Relaxed structures: TiAu2

Films of TiAu2 with (101) faces were cut to different thicknesses. Each has the bulk's composition, and bare surfaces. The in-plane lattice was held at the bulk's, and all atoms relaxed.

The (101) surface of TiAu2 (I4/mmm), 6.3 Å film, spin-polarized, relaxed in r2SCAN:
6
Lattice="4.9325 0.0136 0 -1.2036 3.2153 0 0 0 18.2884" pbc="T T F"
Au -0.387 1.688 6.438
Ti 2.471 2.758 7.738
Au 1.242 0.465 8.444
Au 3.778 1.414 9.844
Ti 1.346 2.337 10.55
Au 0.475 0.178 11.85

The (101) surface of TiAu2 (I4/mmm), 6.3 Å film, spin-polarized, relaxed in PBEsol:
6
Lattice="4.8705 0 0 -1.1973 3.1983 0 0 0 18.2884" pbc="T T F"
Au -0.198 1.749 6.535
Ti 2.506 2.761 7.597
Au 1.291 0.483 8.551
Au 3.661 1.371 9.738
Ti 1.249 2.291 10.692
Au 0.279 0.105 11.753

The (101) surface of TiAu2 (I4/mmm), 6.3 Å film, spin-polarized, relaxed in r2SCAN+D3(BJ)-ATM:
6
Lattice="4.9216 0.0153 0 -1.1998 3.205 0 0 0 18.2884" pbc="T T F"
Au -0.361 1.692 6.448
Ti 2.469 2.751 7.728
Au 1.243 0.465 8.457
Au 3.766 1.41 9.832
Ti 1.341 2.329 10.561
Au 0.449 0.168 11.841

The (101) surface of TiAu2 (I4/mmm), 9.5 Å film, spin-polarized, relaxed in r2SCAN:
9
Lattice="4.9325 0.0136 0 -1.2036 3.2153 0 0 0 21.4552" pbc="T T F"
Au -0.209 1.755 6.483
Ti 2.524 2.778 7.587
Au 1.295 0.485 8.547
Au 3.735 1.398 9.67
Ti 1.301 2.32 10.728
Au 0.071 0.027 11.785
Au 2.512 0.94 12.908
Ti 0.079 1.862 13.868
Au 2.811 2.885 14.972

The (101) surface of TiAu2 (I4/mmm), 9.5 Å film, spin-polarized, relaxed in PBEsol:
9
Lattice="4.8705 0 0 -1.1973 3.1983 0 0 0 21.4552" pbc="T T F"
Au -0.166 1.761 6.528
Ti 2.524 2.768 7.574
Au 1.311 0.491 8.568
Au 3.706 1.387 9.664
Ti 1.279 2.302 10.728
Au 0.049 0.018 11.791
Au 2.443 0.915 12.887
Ti 0.034 1.836 13.881
Au 2.723 2.843 14.927

The (101) surface of TiAu2 (I4/mmm), 9.5 Å film, spin-polarized, relaxed in r2SCAN+D3(BJ)-ATM:
9
Lattice="4.9216 0.0153 0 -1.1998 3.205 0 0 0 21.4552" pbc="T T F"
Au -0.2 1.752 6.495
Ti 2.512 2.767 7.59
Au 1.286 0.481 8.561
Au 3.722 1.393 9.675
Ti 1.299 2.313 10.728
Au 0.076 0.029 11.781
Au 2.513 0.941 12.895
Ti 0.087 1.859 13.865
Au 2.799 2.875 14.961

The (101) surface of TiAu2 (I4/mmm), 12.7 Å film, spin-polarized, relaxed in r2SCAN:
12
Lattice="4.9325 0.0136 0 -1.2036 3.2153 0 0 0 24.622" pbc="T T F"
Au -0.263 1.734 6.451
Ti 2.51 2.773 7.612
Au 1.269 0.475 8.515
Au 3.724 1.394 9.69
Ti 1.284 2.314 10.675
Au 0.076 0.028 11.819
Au 2.517 0.942 12.803
Ti 0.105 1.872 13.947
Au 2.597 2.805 14.932
Au 1.323 0.495 16.106
Ti 3.811 1.427 17.01
Au 1.652 2.451 18.171

The (101) surface of TiAu2 (I4/mmm), 12.7 Å film, spin-polarized, relaxed in PBEsol:
12
Lattice="4.8705 0 0 -1.1973 3.1983 0 0 0 24.622" pbc="T T F"
Au -0.194 1.751 6.533
Ti 2.499 2.759 7.583
Au 1.281 0.48 8.572
Au 3.682 1.378 9.69
Ti 1.266 2.297 10.705
Au 0.068 0.026 11.807
Au 2.489 0.932 12.815
Ti 0.094 1.858 13.917
Au 2.549 2.777 14.932
Au 1.276 0.478 16.05
Ti 3.731 1.397 17.039
Au 1.554 2.405 18.089

The (101) surface of TiAu2 (I4/mmm), 12.7 Å film, spin-polarized, relaxed in r2SCAN+D3(BJ)-ATM:
12
Lattice="4.9216 0.0153 0 -1.1998 3.205 0 0 0 24.622" pbc="T T F"
Au -0.249 1.734 6.47
Ti 2.501 2.763 7.616
Au 1.262 0.472 8.535
Au 3.711 1.389 9.698
Ti 1.279 2.306 10.682
Au 0.075 0.028 11.819
Au 2.512 0.941 12.803
Ti 0.108 1.867 13.94
Au 2.598 2.8 14.924
Au 1.325 0.496 16.087
Ti 3.808 1.426 17.006
Au 1.636 2.44 18.152

The (101) surface of TiAu2 (I4/mmm), 15.8 Å film, spin-polarized, relaxed in r2SCAN:
15
Lattice="4.9325 0.0136 0 -1.2036 3.2153 0 0 0 27.7888" pbc="T T F"
Au -0.266 1.733 6.448
Ti 2.504 2.77 7.598
Au 1.266 0.474 8.51
Au 3.719 1.392 9.673
Ti 1.279 2.312 10.673
Au 0.057 0.021 11.801
Au 2.506 0.938 12.823
Ti 0.087 1.866 13.894
Au 2.601 2.807 14.966
Au 1.321 0.495 15.988
Ti 3.829 1.433 17.115
Au 1.388 2.353 18.116
Au 0.112 0.042 19.279
Ti 2.603 0.975 20.191
Au 0.441 1.998 21.341

The (101) surface of TiAu2 (I4/mmm), 15.8 Å film, spin-polarized, relaxed in PBEsol:
15
Lattice="4.8705 0 0 -1.1973 3.1983 0 0 0 27.7888" pbc="T T F"
Au -0.176 1.757 6.53
Ti 2.514 2.764 7.572
Au 1.296 0.485 8.569
Au 3.696 1.384 9.682
Ti 1.277 2.301 10.7
Au 0.061 0.023 11.809
Au 2.481 0.929 12.837
Ti 0.081 1.854 13.894
Au 2.552 2.778 14.952
Au 1.299 0.486 15.98
Ti 3.756 1.406 17.089
Au 1.337 2.324 18.107
Au 0.064 0.024 19.219
Ti 2.519 0.943 20.217
Au 0.339 1.95 21.259

The (101) surface of TiAu2 (I4/mmm), 15.8 Å film, spin-polarized, relaxed in r2SCAN+D3(BJ)-ATM:
15
Lattice="4.9216 0.0153 0 -1.1998 3.205 0 0 0 27.7888" pbc="T T F"
Au -0.256 1.731 6.47
Ti 2.494 2.761 7.608
Au 1.258 0.471 8.533
Au 3.705 1.387 9.685
Ti 1.273 2.304 10.685
Au 0.055 0.02 11.807
Au 2.499 0.936 12.827
Ti 0.088 1.86 13.894
Au 2.598 2.8 14.962
Au 1.321 0.495 15.982
Ti 3.825 1.432 17.104
Au 1.392 2.348 18.104
Au 0.118 0.044 19.256
Ti 2.604 0.975 20.18
Au 0.432 1.989 21.319
